Relaxed structures: WSi2

Films of WSi2 with (0001) faces were cut to different thicknesses. Each has the bulk's composition, and bare surfaces. The in-plane lattice was held at the bulk's, and all atoms relaxed.

The (0001) surface of WSi2 (P6422), 4.4 Å film, relaxed in PBE (GPAW):
6
Lattice="4.6184 0 0 -2.3092 3.9997 0 0 0 15.2166" pbc="T T F"
Si -0.037 1.355 6.414
Si 2.346 2.645 6.414
W 2.309 0 6.612
W -1.155 2 8.605
Si 1.192 0.645 8.802
Si 1.118 3.354 8.802

The (0001) surface of WSi2 (P6422), 6.6 Å film, relaxed in PBE (GPAW):
9
Lattice="4.6184 0 0 -2.3092 3.9997 0 0 0 17.4332" pbc="T T F"
Si -0.018 1.372 6.424
Si 2.327 2.628 6.424
W 2.309 0 6.689
Si 1.079 0.623 8.717
W -1.155 2 8.717
Si 1.23 3.377 8.717
W 1.155 2 10.744
Si 3.439 0.701 11.009
Si -1.13 3.298 11.009

The (0001) surface of WSi2 (P6422), 8.9 Å film, relaxed in PBE (GPAW):
12
Lattice="4.6184 0 0 -2.3092 3.9997 0 0 0 19.6498" pbc="T T F"
Si -0.038 1.376 6.431
Si 2.347 2.624 6.431
W 2.309 0 6.706
Si 1.09 0.645 8.717
Si 1.219 3.355 8.717
W -1.155 2 8.759
Si 3.529 0.645 10.933
W 1.155 2 10.89
Si -1.219 3.355 10.933
W 2.309 0 12.944
Si 0.038 1.376 13.219
Si 2.272 2.624 13.219

The (0001) surface of WSi2 (P6422), 11.1 Å film, relaxed in PBE (GPAW):
15
Lattice="4.6184 0 0 -2.3092 3.9997 0 0 0 21.8664" pbc="T T F"
Si -0.043 1.375 6.429
Si 2.352 2.624 6.429
W 2.309 0 6.703
Si 1.087 0.659 8.711
Si 1.222 3.34 8.711
W -1.155 2 8.782
Si 3.498 0.647 10.933
W 1.155 2 10.933
Si -1.189 3.353 10.933
W 2.309 0 13.085
Si 0.027 1.271 13.156
Si 2.282 2.729 13.156
W -1.155 2 15.163
Si 1.212 0.651 15.437
Si 1.097 3.349 15.437
